Relaxed structures: Ti2VO5

One point defect at a time was put into Ti2VO5: O vacancy (next to 3 Ti and 1 V); O vacancy (next to 2 Ti and 1 V); O interstitial. The perfect cell has 32 atoms. Its lattice was held, and the atoms relaxed.

A neutral O vacancy (next to 3 Ti and 1 V) in Ti2VO5 (C2/c), 32-atom cell, spin-polarized, relaxed in r2SCAN:
31
Lattice="5.0544 -2.5203 -0.0127 2.529 2.5203 6.6214 -2.5254 -5.0405 6.6341" pbc="T T T"
O 1.57 -0.843 1.05
O 4.432 -1.49 1.657
O -0.291 -1.763 2.945
V 3.765 -2.515 3.302
O 2.801 -0.752 3.706
O 0.279 -4.207 4.379
O 5.258 -1.696 4.463
Ti 4.594 0.07 4.683
Ti -0.477 -2.446 4.756
O 3.148 -3.548 4.962
Ti 1.731 -4.978 5.191
Ti 1.759 0.058 5.196
O 0.998 -1.698 5.554
O 3.532 -5.804 6.227
V -2.51 -5.026 6.643
V 2.556 -2.459 6.615
O 1.549 -4.272 6.998
O 1.612 0.733 7.005
O 4.085 -3.364 7.666
Ti 3.316 -5.108 8.026
Ti 3.297 -0.038 8.077
O 1.895 -1.495 8.274
Ti 0.492 -5.094 8.511
Ti 5.536 -2.596 8.486
O 4.781 -0.845 8.806
O -0.299 -3.354 8.884
O 2.253 -4.264 9.543
V 1.25 -2.512 9.937
O 5.303 -3.277 10.305
O 0.638 -3.586 11.626
O 3.504 -4.219 12.196

A neutral O vacancy (next to 3 Ti and 1 V) in Ti2VO5 (C2/c), 32-atom cell, spin-polarized, relaxed in PBEsol (doubtful: it relaxed to a cell whose proportions differ from the given one's by over 8%):
31
Lattice="5.0493 -2.4665 -0.039 2.4918 2.4665 6.5837 -2.5575 -4.9331 6.6228" pbc="T T T"
O 1.557 -0.789 1.001
O 4.414 -1.534 1.634
O -0.308 -1.712 2.922
V 3.741 -2.468 3.268
O 2.78 -0.754 3.684
O 0.262 -4.161 4.328
O 5.226 -1.713 4.361
Ti 4.528 0.043 4.64
Ti -0.518 -2.429 4.726
O 3.126 -3.397 4.932
Ti 1.737 -4.917 5.18
Ti 1.733 0.05 5.176
O 0.99 -1.701 5.554
O 3.491 -5.699 6.174
V 2.5 -7.369 6.595
V 2.517 -2.419 6.577
O 1.516 -4.173 6.973
O 1.571 0.749 6.973
O 4.045 -3.244 7.572
Ti 3.229 -4.97 7.97
Ti 3.244 -0.008 8.019
O 1.86 -1.536 8.22
Ti 5.518 -2.515 8.431
Ti 0.468 -4.94 8.498
O 4.72 -0.788 8.808
O -0.349 -3.229 8.893
O 2.195 -4.15 9.496
V 1.206 -2.462 9.89
O 5.266 -3.23 10.247
O 0.569 -3.44 11.574
O 3.426 -4.199 12.177

A neutral O vacancy (next to 2 Ti and 1 V) in Ti2VO5 (C2/c), 32-atom cell, spin-polarized, relaxed in r2SCAN:
31
Lattice="5.0544 -2.5203 -0.0127 2.529 2.5203 6.6214 -2.5254 -5.0405 6.6341" pbc="T T T"
O 1.555 -0.839 1.056
O 4.423 -1.493 1.664
O -0.256 -1.747 2.911
V 3.888 -2.482 3.388
O 2.792 -0.768 3.708
O 0.283 -4.204 4.397
Ti -0.489 -2.428 4.734
Ti 4.501 0.087 4.77
O 3.159 -3.541 4.98
Ti 1.618 0.093 5.101
Ti 1.732 -4.995 5.191
O 0.981 -1.656 5.553
O 3.514 -5.793 6.24
O 3.652 -0.816 6.285
V 2.536 -2.51 6.631
V 7.572 -0.001 6.612
O 1.517 0.728 6.924
O 1.528 -4.284 7.009
O 4.085 -3.349 7.706
Ti 3.301 -5.106 8.055
Ti 3.372 -0.092 8.051
O 1.919 -1.477 8.287
Ti 0.483 -5.102 8.511
Ti 5.556 -2.574 8.478
O -0.295 -3.366 8.885
O 4.83 -0.815 8.885
O 2.243 -4.295 9.562
V 1.261 -2.515 9.941
O 5.341 -3.258 10.305
O 0.536 -3.566 11.573
O 3.504 -4.227 12.15

A neutral O vacancy (next to 2 Ti and 1 V) in Ti2VO5 (C2/c), 32-atom cell, spin-polarized, relaxed in PBEsol (doubtful: it relaxed to a cell whose proportions differ from the given one's by over 8%):
31
Lattice="5.0493 -2.4665 -0.039 2.4918 2.4665 6.5837 -2.5575 -4.9331 6.6228" pbc="T T T"
O 1.548 -0.77 0.991
O 4.43 -1.546 1.622
O 2.215 -3.214 2.28
O -0.286 -1.683 2.901
V 3.805 -2.455 3.286
O 2.816 -0.783 3.67
O 0.237 -4.151 4.342
Ti -0.548 -2.367 4.72
Ti 4.484 0.133 4.662
O 3.103 -3.392 4.926
Ti 1.71 -4.893 5.171
Ti 1.821 -0.086 5.233
O 0.936 -1.762 5.616
O 3.463 -5.689 6.192
O 3.523 -0.784 6.184
V 2.491 -2.435 6.593
V 2.489 2.462 6.575
O 1.518 -4.174 6.981
O 1.483 0.758 6.958
O 4.036 -3.261 7.599
Ti 3.277 -4.976 7.999
Ti 3.217 -0.048 7.996
O 1.85 -1.527 8.246
Ti 0.463 -4.998 8.465
Ti 5.494 -2.44 8.457
O -0.31 -3.255 8.874
O 2.216 -4.174 9.489
V 1.213 -2.456 9.893
O 5.27 -3.205 10.243
O 0.515 -3.402 11.52
O 3.456 -4.189 12.127

A neutral O interstitial in Ti2VO5 (C2/c), 32-atom cell, spin-polarized, relaxed in r2SCAN:
33
Lattice="5.0544 -2.5203 -0.0127 2.529 2.5203 6.6214 -2.5254 -5.0405 6.6341" pbc="T T T"
O 1.751 -0.708 1.054
O 4.573 -1.481 1.699
O 2.356 -3.231 2.194
O -0.188 -1.615 2.929
V 3.847 -2.414 3.268
O 2.9 -0.695 3.659
O 0.355 -4.158 4.327
O 5.184 -1.713 4.54
Ti -0.37 -2.385 4.751
Ti 4.678 0.116 4.763
O 3.156 -3.466 4.927
Ti 1.86 0.283 4.936
Ti 1.866 -4.948 5.078
O 1.068 -1.534 5.49
O -1.371 -3.258 6.135
O 3.501 -0.667 6.247
V -2.365 -4.919 6.681
V 2.358 -2.455 6.752
O 1.859 -4.417 6.939
O 1.643 0.892 6.939
O 4.087 -3.175 7.671
O 0.525 -2.834 7.901
Ti 3.395 0.172 7.995
Ti 3.608 -5.119 8.121
Ti 5.579 -2.408 8.357
O 2.128 -1.283 8.373
Ti 0.606 -4.748 8.501
O 2.322 -4.21 9.576
O -0.537 -3.526 9.699
V 1.258 -2.459 9.825
O 5.395 -3.191 10.2
O 0.887 -3.436 11.664
O 3.664 -4.213 12.137

A neutral O interstitial in Ti2VO5 (C2/c), 32-atom cell, spin-polarized, relaxed in PBEsol (doubtful: it relaxed to a cell whose proportions differ from the given one's by over 8%):
33
Lattice="5.0493 -2.4665 -0.039 2.4918 2.4665 6.5837 -2.5575 -4.9331 6.6228" pbc="T T T"
O 1.748 -0.67 1.008
O 4.582 -1.495 1.665
O 2.344 -3.147 2.188
O -0.217 -1.572 2.906
V 3.822 -2.376 3.25
O 2.881 -0.698 3.615
O 0.303 -4.097 4.297
O 5.161 -1.702 4.479
Ti -0.41 -2.335 4.727
Ti 4.635 0.11 4.717
O 3.118 -3.351 4.905
Ti 1.845 0.287 4.921
Ti 1.833 -4.845 5.064
O 1.053 -1.502 5.469
O -1.412 -3.203 6.138
O 3.447 -0.674 6.181
V -2.388 -4.807 6.687
V 2.337 -2.402 6.681
O 1.838 -4.318 6.936
O 1.614 0.893 6.907
O 4.018 -3.094 7.601
O 0.444 -2.755 7.843
Ti 3.339 0.169 7.934
Ti 3.557 -4.999 8.061
Ti 5.552 -2.374 8.312
O 2.102 -1.305 8.343
Ti 0.579 -4.637 8.48
O 2.282 -4.102 9.523
O -0.591 -3.421 9.668
V 1.196 -2.407 9.764
O 5.344 -3.134 10.153
O 0.825 -3.309 11.629
O 3.612 -4.157 12.113
